Relaxed structures: Bi2SeO5

Biaxial strain was applied to Bi2SeO5 in the (001) plane. Positive strain is tensile. The atoms and the rest of the lattice relaxed, so that the only stress is the imposed one.

Bi2SeO5 (Aem2), +1.5% biaxial strain in the (001) plane, relaxed in r2SCAN+D3(BJ):
{"group": "Aem2", "cell": {"a": 11.529, "b": 16.513, "c": 5.436}, "sites": [["Bi", "4c", 0.119, 0.25, 0.9954], ["Bi", "4c", 0.3746, 0.25, 0.4644], ["Bi", "8d", 0.1091, 0.0848, 0.4593], ["O", "4a", 0, 0, 0.2476], ["O", "4c", 0.2036, 0.25, 0.3557], ["O", "8d", 0.0139, 0.1613, 0.1863], ["O", "8d", 0.2314, 0.0547, 0.0823], ["O", "8d", 0.2982, 0.1573, 0.7523], ["O", "8d", 0.4182, 0.1473, 0.1725], ["Se", "8d", 0.3568, 0.0875, 0.9529]]}

Bi2SeO5 (Aem2), +1.5% biaxial strain in the (001) plane, relaxed in rVV10:
{"group": "Aem2", "cell": {"a": 11.583, "b": 16.79, "c": 5.52}, "sites": [["Bi", "4c", 0.1169, 0.25, 0.9819], ["Bi", "4c", 0.3739, 0.25, 0.4645], ["Bi", "8d", 0.1112, 0.0849, 0.4562], ["O", "4a", 0, 0, 0.2389], ["O", "4c", 0.2016, 0.25, 0.3519], ["O", "8d", 0.0111, 0.1619, 0.1857], ["O", "8d", 0.2424, 0.0489, 0.0976], ["O", "8d", 0.2914, 0.1565, 0.7579], ["O", "8d", 0.4262, 0.1499, 0.1689], ["Se", "8d", 0.3618, 0.088, 0.9522]]}

Bi2SeO5 (Aem2), +3% biaxial strain in the (001) plane, relaxed in r2SCAN+D3(BJ):
{"group": "Aem2", "cell": {"a": 11.7, "b": 16.757, "c": 5.397}, "sites": [["Bi", "4c", 0.1182, 0.25, 0.9926], ["Bi", "4c", 0.3705, 0.25, 0.4631], ["Bi", "8d", 0.1073, 0.0846, 0.4569], ["O", "4a", 0, 0, 0.2475], ["O", "4c", 0.2023, 0.25, 0.3522], ["O", "8d", 0.0161, 0.1604, 0.1813], ["O", "8d", 0.231, 0.0548, 0.085], ["O", "8d", 0.2936, 0.1586, 0.7556], ["O", "8d", 0.4138, 0.1482, 0.1762], ["Se", "8d", 0.3531, 0.0895, 0.9544]]}

Bi2SeO5 (Aem2), +3% biaxial strain in the (001) plane, relaxed in rVV10:
{"group": "Aem2", "cell": {"a": 11.754, "b": 17.038, "c": 5.477}, "sites": [["Bi", "4c", 0.1166, 0.25, 0.9806], ["Bi", "4c", 0.3706, 0.25, 0.4627], ["Bi", "8d", 0.1093, 0.0847, 0.4552], ["O", "4a", 0, 0, 0.2397], ["O", "4c", 0.2008, 0.25, 0.349], ["O", "8d", 0.0134, 0.161, 0.1818], ["O", "8d", 0.2415, 0.05, 0.0999], ["O", "8d", 0.2879, 0.1576, 0.7593], ["O", "8d", 0.4225, 0.1509, 0.1713], ["Se", "8d", 0.3582, 0.09, 0.9536]]}

Bi2SeO5 (Aem2), +4.5% biaxial strain in the (001) plane, relaxed in r2SCAN+D3(BJ):
{"group": "Aem2", "cell": {"a": 11.87, "b": 17.001, "c": 5.365}, "sites": [["Bi", "4c", 0.1172, 0.25, 0.9896], ["Bi", "4c", 0.3657, 0.25, 0.462], ["Bi", "8d", 0.1053, 0.0844, 0.4544], ["O", "4a", 0, 0, 0.2469], ["O", "4c", 0.2002, 0.25, 0.349], ["O", "8d", 0.018, 0.1593, 0.1763], ["O", "8d", 0.23, 0.055, 0.087], ["O", "8d", 0.2883, 0.1601, 0.7597], ["O", "8d", 0.4084, 0.1492, 0.1802], ["Se", "8d", 0.3488, 0.0916, 0.9558]]}

Bi2SeO5 (Aem2), +4.5% biaxial strain in the (001) plane, relaxed in rVV10:
{"group": "Aem2", "cell": {"a": 11.925, "b": 17.286, "c": 5.441}, "sites": [["Bi", "4c", 0.1161, 0.25, 0.9792], ["Bi", "4c", 0.3667, 0.25, 0.461], ["Bi", "8d", 0.1073, 0.0846, 0.4539], ["O", "4a", 0, 0, 0.2403], ["O", "4c", 0.1994, 0.25, 0.3465], ["O", "8d", 0.0154, 0.1601, 0.1778], ["O", "8d", 0.2401, 0.0512, 0.1018], ["O", "8d", 0.2838, 0.1588, 0.7612], ["O", "8d", 0.4179, 0.152, 0.1739], ["Se", "8d", 0.3541, 0.092, 0.955]]}

Bi2SeO5 (Aem2), +4.5% biaxial strain in the (001) plane, relaxed in r2SCAN+rVV10:
{"group": "Aem2", "cell": {"a": 11.83, "b": 16.976, "c": 5.354}, "sites": [["Bi", "4c", 0.1171, 0.25, 0.989], ["Bi", "4c", 0.3668, 0.25, 0.4623], ["Bi", "8d", 0.1059, 0.0844, 0.4558], ["O", "4a", 0, 0, 0.247], ["O", "4c", 0.2006, 0.25, 0.35], ["O", "8d", 0.0175, 0.1596, 0.1781], ["O", "8d", 0.2295, 0.055, 0.0848], ["O", "8d", 0.2893, 0.1602, 0.7589], ["O", "8d", 0.4093, 0.1484, 0.1805], ["Se", "8d", 0.3494, 0.0911, 0.9548]]}

Bi2SeO5 (Aem2), +4.5% biaxial strain in the (001) plane, other dimensions held, relaxed in r2SCAN+D3(BJ):
{"group": "Aem2", "cell": {"a": 11.87, "b": 17.001, "c": 5.48}, "sites": [["Bi", "4c", 0.1155, 0.25, 0.9978], ["Bi", "4c", 0.3627, 0.25, 0.4607], ["Bi", "8d", 0.1042, 0.0845, 0.4513], ["O", "4a", 0, 0, 0.2456], ["O", "4c", 0.1969, 0.25, 0.3525], ["O", "8d", 0.0153, 0.1595, 0.1796], ["O", "8d", 0.227, 0.0567, 0.085], ["O", "8d", 0.2867, 0.16, 0.7587], ["O", "8d", 0.4042, 0.1517, 0.1769], ["Se", "8d", 0.3462, 0.093, 0.9573]]}

Bi2SeO5 (Aem2), +4.5% biaxial strain in the (001) plane, other dimensions held, relaxed in rVV10:
{"group": "Aem2", "cell": {"a": 11.925, "b": 17.286, "c": 5.569}, "sites": [["Bi", "4c", 0.1147, 0.25, 0.9857], ["Bi", "4c", 0.3643, 0.25, 0.4583], ["Bi", "8d", 0.106, 0.0846, 0.4505], ["O", "4a", 0, 0, 0.2397], ["O", "4c", 0.197, 0.25, 0.3471], ["O", "8d", 0.0133, 0.1601, 0.1795], ["O", "8d", 0.237, 0.0528, 0.0993], ["O", "8d", 0.2824, 0.1594, 0.7628], ["O", "8d", 0.4143, 0.1537, 0.1725], ["Se", "8d", 0.3514, 0.0936, 0.9571]]}
